Tetragonal Ir4Ni2AlIn5 from first principles

This crystal was derived from Co2NiAl3 (P4/mmm) by replacing 83.3% of the Al by In in an ordered pattern, then replacing Co by Ir.

The geometry is from r2SCAN (our DFT code, 500 eV cutoff) under symmetry constraints. Values from the hybrid HSE06 (our DFT code), PBEsol (our DFT code) and the machine-learned potential MACE-MPA-0 follow a separate relaxation.

Computing times, on virtual CPUs of a shared AMD EPYC server
Method | k-points | One run
r2SCAN (our DFT code) | 7×7×7 | 89 s on 1 CPU
PBEsol (our DFT code) | 7×7×7 | 60 s on 1 CPU
r2SCAN-L (VASP) | 7×7×7 | not given
r2SCAN (our DFT code, second run) | 7×7×7 | 44 s on 1 CPU
HSE06 (our DFT code) | 7×7×7 | 64 s on 12 CPUs
HSEsol (our DFT code) | 7×7×7 | 64 s on 12 CPUs
MACE-MPA-0 | n/a | under 1 s on 1 CPU
One run is the wall time to compute the 12-atom cell from scratch, at fixed geometry with those k-points, plus any analysis of its bands, orbitals and charges, which differs between methods.

The properties listed below are for a state with no moment on Ni. HSE06 tends to make a metal's bands too wide and its moments too large, so a GGA is often nearer to measurement. The density of states is a broadened average over interpolated bands, and can be 20% or more from the value at the Fermi level itself.

Tetragonal, I4/mmm (No. 139), with a = 4.336 Å, c = 20.042 Å
In 2b (0, 0, 1/2), 4e (0, 0, 0.3305), 4e (0, 0, 0.1691)
Al 2a (0, 0, 0)
Ir 8g (0, 1/2, 0.0799)
Ni 4d (0, 1/2, 1/4)

Property | Method and value
Formation energy (eV/atom) | r2SCAN gives −0.241, HSE06 gives −0.339, PBEsol gives −0.184, MACE-MPA-0 gives −0.169
Volume per atom (Å³) | r2SCAN gives 15.70, HSE06 gives 15.62, PBEsol gives 15.52, MACE-MPA-0 gives 16.07
Bulk modulus (GPa) | PBEsol gives 180, MACE-MPA-0 gives 166
Density of states within 0.4 eV of E_F (states/eV per atom) | r2SCAN gives 0.32, HSE06 gives 0.21, PBEsol gives 0.34
Shear modulus (GPa) | PBEsol gives 56, MACE-MPA-0 gives 48
Debye temperature from elasticity (K) | PBEsol gives 276, MACE-MPA-0 gives 257
Highest phonon at Γ (cm⁻¹) | r2SCAN gives 272, HSE06 gives 279, PBEsol gives 274, MACE-MPA-0 gives 243

It has no band gap in r2SCAN, and the states at the Fermi level are mainly Ir d and Ni d. It has none in HSE06 or HSEsol either.

At 0 K, r2SCAN finds no imaginary vibration at the zone centre.